Relaxed structures: Zr2B

In Zr2B, one B atom in 8 was replaced by C or S. All runs used one cell of 24 atoms, in which the atoms and the lattice relaxed.

Zr2B (R-3m), relaxed in BEEF-vdW (VASP):
{"group": "R-3m", "cell": {"a": 3.2, "c": 34.499}, "sites": [["B", "6c", 0, 0, 0.3335], ["Zr", "6c", 0, 0, 0.05], ["Zr", "6c", 0, 0, 0.2038]]}

C substituting for B in Zr2B (R-3m), 1 in 8, relaxed in r2SCAN (VASP):
{"group": "R3m", "cell": {"a": 6.371, "c": 34.503}, "sites": [["B", "3a", 0, 0, 0.3336], ["B", "9b", 0.0037, 0.5019, 0.3336], ["B", "9b", 0.1677, 0.3354, 0.9997], ["C", "3a", 0, 0, 0.666], ["Zr", "3a", 0, 0, 0.0499], ["Zr", "3a", 0, 0, 0.2041], ["Zr", "3a", 0, 0, 0.7963], ["Zr", "3a", 0, 0, 0.95], ["Zr", "9b", 0.0009, 0.5005, 0.2038], ["Zr", "9b", 0.1668, 0.3336, 0.1295], ["Zr", "9b", 0.167, 0.334, 0.2834], ["Zr", "9b", 0.1673, 0.3345, 0.3833]]}

C substituting for B in Zr2B (R-3m), 1 in 8, relaxed in PBEsol (Quantum ESPRESSO):
{"group": "R3m", "cell": {"a": 6.3, "c": 34.137}, "sites": [["B", "3a", 0, 0, 0.1664], ["B", "9b", 0.0018, 0.5009, 0.8336], ["B", "9b", 0.1691, 0.3383, 0.4997], ["C", "3a", 0, 0, 0.8338], ["Zr", "3a", 0, 0, 0.2959], ["Zr", "3a", 0, 0, 0.45], ["Zr", "3a", 0, 0, 0.5501], ["Zr", "3a", 0, 0, 0.7037], ["Zr", "9b", 0.0002, 0.5001, 0.704], ["Zr", "9b", 0.0008, 0.5004, 0.55], ["Zr", "9b", 0.0013, 0.5006, 0.4499], ["Zr", "9b", 0.1672, 0.3343, 0.6295]]}

C substituting for B in Zr2B (R-3m), 1 in 8, relaxed in BEEF-vdW (VASP):
{"group": "R3m", "cell": {"a": 6.366, "c": 34.526}, "sites": [["B", "3a", 0, 0, 0.1664], ["B", "9b", 0.002, 0.501, 0.8336], ["B", "9b", 0.1686, 0.3372, 0.4997], ["C", "3a", 0, 0, 0.8339], ["Zr", "3a", 0, 0, 0.2957], ["Zr", "3a", 0, 0, 0.4501], ["Zr", "3a", 0, 0, 0.55], ["Zr", "3a", 0, 0, 0.7039], ["Zr", "9b", 0.0002, 0.5001, 0.7041], ["Zr", "9b", 0.0006, 0.5003, 0.5499], ["Zr", "9b", 0.0011, 0.5005, 0.45], ["Zr", "9b", 0.1671, 0.3342, 0.6293]]}

S substituting for B in Zr2B (R-3m), 1 in 8, relaxed in r2SCAN (VASP):
{"group": "R3m", "cell": {"a": 6.503, "c": 34.158}, "sites": [["B", "3a", 0, 0, 0.6659], ["B", "9b", 0.0313, 0.5156, 0.666], ["B", "9b", 0.1669, 0.3338, 0.667], ["S", "3a", 0, 0, 0.3344], ["Zr", "3a", 0, 0, 0.0513], ["Zr", "3a", 0, 0, 0.2036], ["Zr", "3a", 0, 0, 0.7958], ["Zr", "3a", 0, 0, 0.9484], ["Zr", "9b", 0.0018, 0.5009, 0.2036], ["Zr", "9b", 0.167, 0.334, 0.13], ["Zr", "9b", 0.1688, 0.3377, 0.2829], ["Zr", "9b", 0.171, 0.3421, 0.384]]}

S substituting for B in Zr2B (R-3m), 1 in 8, relaxed in PBEsol (Quantum ESPRESSO):
{"group": "R3m", "cell": {"a": 6.433, "c": 33.741}, "sites": [["B", "3a", 0, 0, 0.166], ["B", "9b", 0.0006, 0.5003, 0.8336], ["B", "9b", 0.0289, 0.5144, 0.1661], ["S", "3a", 0, 0, 0.8343], ["Zr", "3a", 0, 0, 0.2958], ["Zr", "3a", 0, 0, 0.4484], ["Zr", "3a", 0, 0, 0.5514], ["Zr", "3a", 0, 0, 0.7036], ["Zr", "9b", 0.0014, 0.5007, 0.7037], ["Zr", "9b", 0.167, 0.3339, 0.63], ["Zr", "9b", 0.1687, 0.3373, 0.7827], ["Zr", "9b", 0.1705, 0.3411, 0.8841]]}

S substituting for B in Zr2B (R-3m), 1 in 8, relaxed in BEEF-vdW (VASP):
{"group": "R3m", "cell": {"a": 6.495, "c": 34.194}, "sites": [["B", "3a", 0, 0, 0.666], ["B", "9b", 0.0001, 0.5, 0.3336], ["B", "9b", 0.0313, 0.5157, 0.6661], ["S", "3a", 0, 0, 0.3343], ["Zr", "3a", 0, 0, 0.0514], ["Zr", "3a", 0, 0, 0.2039], ["Zr", "3a", 0, 0, 0.7955], ["Zr", "3a", 0, 0, 0.9483], ["Zr", "9b", 0.0016, 0.5008, 0.2039], ["Zr", "9b", 0.167, 0.3341, 0.1297], ["Zr", "9b", 0.1689, 0.3377, 0.2828], ["Zr", "9b", 0.1709, 0.3418, 0.384]]}
